MnTe5F (P-1)

MnTe5F was modelled from MnS5F (P1) by replacing S by Te.

How was it computed?
We optimised the atoms and lattice with plane-wave rev-vdW-DF2 in VASP, keeping the symmetry. We then ran the hybrid HSE06 (VASP) on the result.

Computing times, on virtual CPUs of a shared AMD EPYC server
Method | k-points | One run
rev-vdW-DF2 (VASP) | 9×8×5 | not given
r2SCAN+rVV10 (VASP) | 9×8×5 | not given
SCAN+rVV10 (VASP) | 9×8×5 | not given
HSE06 (VASP) | 8×6×4 | not given
PBEsol+DMFT (w2dynamics) | 8×6×4 | 9.2 min on 8 CPUs
One run is the wall time to compute the 7-atom cell from scratch, at fixed geometry with those k-points, plus any analysis of its bands, orbitals and charges, which differs between methods. HSE06 (VASP) takes its exact exchange from every second k-point along each axis. DMFT's k-points and times are for primitive cells, which can have fewer atoms, and one run covers its bands and all the iterations of its loop.

An atom moved by 1.6 Å as the cell relaxed, so its bonds may not be those that it was built with. The cell's proportions changed by 66% as it relaxed. The formation energy's elemental references include antiferromagnetic fcc Mn. HSE06 tends to make a metal's bands too wide and its moments too large, so a GGA is often nearer to measurement. The density of states is a broadened average over interpolated bands, and can be 20% or more from the value at the Fermi level itself. The spins were started parallel, and another order may lie lower.

Where are the atoms?
data_MnTe5F
_symmetry_space_group_name_H-M 'P-1'
_symmetry_Int_Tables_number 2
_cell_length_a 4.213
_cell_length_b 5.762
_cell_length_c 8.002
_cell_angle_alpha 81.76
_cell_angle_beta 82.73
_cell_angle_gamma 84.84
loop_
_atom_site_label
_atom_site_fract_x
_atom_site_fract_y
_atom_site_fract_z
F1 0.5 0.5 0.5
Te1 0.3143 0.1394 0.312
Te2 0.5 0.5 0
Te3 0.0166 0.1971 0.807
Mn1 0 0.5 0.5

What does the calculation predict?
Property | rev-vdW-DF2 | HSE06
Formation energy (eV/atom) | −0.403 | n/a
Spin moment per atom (μB) | 0.59 | 0.59
Volume per atom (Å³) | 27.17 | n/a
Density of states at E_F (states/eV per atom) | 0.30 | 0.23

It has no band gap in rev-vdW-DF2, and the states at the Fermi level are mainly Te p and Mn d. It has none in HSE06 either. Dynamical mean-field theory (PBEsol+DMFT in w2dynamics; U = 6.8 eV and J = 0.76 eV on Mn d; a static U of 12 eV on F p and 2 eV on Te p) describes the paramagnet at 600 K. Such results depend on U and J, and some true Mott insulators stay metals. The paramagnet is a metal whose carriers scatter off the localised d electrons of Mn, so no mass enhancement is given. It has unscreened d moments of up to 4.4 μB.